Relaxed structures: V3C

In V3C, one V atom in 18 (15-fold site) was replaced by Cr, Nb or Ta. All runs used one cell of 24 atoms, in which the atoms and the lattice relaxed.

Cr substituting for V (15-fold site) in V3C (Cmcm), 1 in 18, relaxed in r2SCAN:
{"group": "Amm2", "cell": {"a": 6.782, "b": 8.92, "c": 8.454}, "sites": [["C", "2a", 0, 0, 0.0868], ["C", "2b", 0.5, 0, 0.576], ["C", "4d", 0, 0.1672, 0.5919], ["C", "4e", 0.5, 0.1669, 0.0758], ["Cr", "2a", 0, 0, 0.3744], ["V", "2b", 0.5, 0, 0.2877], ["V", "4c", 0.1923, 0, 0.6824], ["V", "4c", 0.3071, 0, 0.984], ["V", "4d", 0, 0.1658, 0.8816], ["V", "4e", 0.5, 0.1665, 0.786], ["V", "8f", 0.1921, 0.1652, 0.1848], ["V", "8f", 0.3057, 0.1663, 0.4831]]}

Cr substituting for V (15-fold site) in V3C (Cmcm), 1 in 18, relaxed in PBEsol:
{"group": "Amm2", "cell": {"a": 6.756, "b": 8.841, "c": 8.392}, "sites": [["C", "2a", 0, 0, 0.0853], ["C", "2b", 0.5, 0, 0.5767], ["C", "4d", 0, 0.167, 0.5898], ["C", "4e", 0.5, 0.1669, 0.077], ["Cr", "2a", 0, 0, 0.3801], ["V", "2b", 0.5, 0, 0.2862], ["V", "4c", 0.1924, 0, 0.683], ["V", "4c", 0.307, 0, 0.9835], ["V", "4d", 0, 0.1662, 0.8819], ["V", "4e", 0.5, 0.1668, 0.7852], ["V", "8f", 0.1918, 0.1652, 0.1849], ["V", "8f", 0.306, 0.1664, 0.4828]]}

Cr substituting for V (15-fold site) in V3C (Cmcm), 1 in 18, relaxed in HSE06:
{"group": "Amm2", "cell": {"a": 6.721, "b": 8.882, "c": 8.417}, "sites": [["C", "2a", 0, 0, 0.0851], ["C", "2b", 0.5, 0, 0.577], ["C", "4d", 0, 0.1675, 0.5924], ["C", "4e", 0.5, 0.1668, 0.0764], ["Cr", "2a", 0, 0, 0.3697], ["V", "2b", 0.5, 0, 0.2899], ["V", "4c", 0.1922, 0, 0.6816], ["V", "4c", 0.3075, 0, 0.9849], ["V", "4d", 0, 0.1654, 0.8811], ["V", "4e", 0.5, 0.1663, 0.7872], ["V", "8f", 0.192, 0.1648, 0.1842], ["V", "8f", 0.3055, 0.1663, 0.4837]]}

Nb substituting for V (15-fold site) in V3C (Cmcm), 1 in 18, relaxed in r2SCAN:
{"group": "Amm2", "cell": {"a": 6.819, "b": 8.996, "c": 8.546}, "sites": [["C", "2a", 0, 0, 0.0879], ["C", "2b", 0.5, 0, 0.578], ["C", "4d", 0, 0.167, 0.5953], ["C", "4e", 0.5, 0.1657, 0.0763], ["Nb", "2a", 0, 0, 0.3785], ["V", "2b", 0.5, 0, 0.287], ["V", "4c", 0.1949, 0, 0.6842], ["V", "4c", 0.3075, 0, 0.9829], ["V", "4d", 0, 0.1645, 0.8791], ["V", "4e", 0.5, 0.1666, 0.7877], ["V", "8f", 0.1955, 0.1686, 0.18], ["V", "8f", 0.3094, 0.1676, 0.4844]]}

Nb substituting for V (15-fold site) in V3C (Cmcm), 1 in 18, relaxed in PBEsol:
{"group": "Amm2", "cell": {"a": 6.784, "b": 8.93, "c": 8.48}, "sites": [["C", "2a", 0, 0, 0.0875], ["C", "2b", 0.5, 0, 0.5789], ["C", "4d", 0, 0.1671, 0.5951], ["C", "4e", 0.5, 0.1656, 0.077], ["Nb", "2a", 0, 0, 0.3789], ["V", "2b", 0.5, 0, 0.286], ["V", "4c", 0.1947, 0, 0.6846], ["V", "4c", 0.3077, 0, 0.9825], ["V", "4d", 0, 0.1645, 0.8799], ["V", "4e", 0.5, 0.1667, 0.7867], ["V", "8f", 0.1953, 0.1684, 0.1804], ["V", "8f", 0.3095, 0.1676, 0.4839]]}

Nb substituting for V (15-fold site) in V3C (Cmcm), 1 in 18, relaxed in HSE06:
{"group": "Amm2", "cell": {"a": 6.769, "b": 8.942, "c": 8.503}, "sites": [["C", "2a", 0, 0, 0.0877], ["C", "2b", 0.5, 0, 0.5786], ["C", "4d", 0, 0.1669, 0.5942], ["C", "4e", 0.5, 0.1657, 0.077], ["Nb", "2a", 0, 0, 0.3779], ["V", "2b", 0.5, 0, 0.2879], ["V", "4c", 0.1949, 0, 0.6835], ["V", "4c", 0.3075, 0, 0.9836], ["V", "4d", 0, 0.1649, 0.8776], ["V", "4e", 0.5, 0.1666, 0.7891], ["V", "8f", 0.1955, 0.1687, 0.1792], ["V", "8f", 0.3094, 0.1677, 0.4853]]}

Ta substituting for V (15-fold site) in V3C (Cmcm), 1 in 18, relaxed in r2SCAN:
{"group": "Amm2", "cell": {"a": 6.826, "b": 8.99, "c": 8.54}, "sites": [["C", "2a", 0, 0, 0.0901], ["C", "2b", 0.5, 0, 0.578], ["C", "4d", 0, 0.1666, 0.5939], ["C", "4e", 0.5, 0.1658, 0.0764], ["Ta", "2a", 0, 0, 0.3804], ["V", "2b", 0.5, 0, 0.2869], ["V", "4c", 0.195, 0, 0.6844], ["V", "4c", 0.3074, 0, 0.9829], ["V", "4d", 0, 0.1654, 0.8788], ["V", "4e", 0.5, 0.1666, 0.7878], ["V", "8f", 0.1957, 0.1689, 0.1798], ["V", "8f", 0.3096, 0.1674, 0.4843]]}

Ta substituting for V (15-fold site) in V3C (Cmcm), 1 in 18, relaxed in PBEsol:
{"group": "Amm2", "cell": {"a": 6.79, "b": 8.928, "c": 8.477}, "sites": [["C", "2a", 0, 0, 0.0892], ["C", "2b", 0.5, 0, 0.579], ["C", "4d", 0, 0.1668, 0.5941], ["C", "4e", 0.5, 0.1657, 0.0772], ["Ta", "2a", 0, 0, 0.3806], ["V", "2b", 0.5, 0, 0.2859], ["V", "4c", 0.1948, 0, 0.6847], ["V", "4c", 0.3077, 0, 0.9824], ["V", "4d", 0, 0.1652, 0.8796], ["V", "4e", 0.5, 0.1667, 0.7868], ["V", "8f", 0.1956, 0.1688, 0.1801], ["V", "8f", 0.3098, 0.1675, 0.4838]]}

Ta substituting for V (15-fold site) in V3C (Cmcm), 1 in 18, relaxed in HSE06:
{"group": "Amm2", "cell": {"a": 6.776, "b": 8.94, "c": 8.501}, "sites": [["C", "2a", 0, 0, 0.0894], ["C", "2b", 0.5, 0, 0.5787], ["C", "4d", 0, 0.1666, 0.5934], ["C", "4e", 0.5, 0.1659, 0.077], ["Ta", "2a", 0, 0, 0.3796], ["V", "2b", 0.5, 0, 0.2878], ["V", "4c", 0.1951, 0, 0.6836], ["V", "4c", 0.3075, 0, 0.9835], ["V", "4d", 0, 0.1657, 0.8773], ["V", "4e", 0.5, 0.1666, 0.7892], ["V", "8f", 0.1958, 0.1691, 0.1789], ["V", "8f", 0.3098, 0.1676, 0.4852]]}
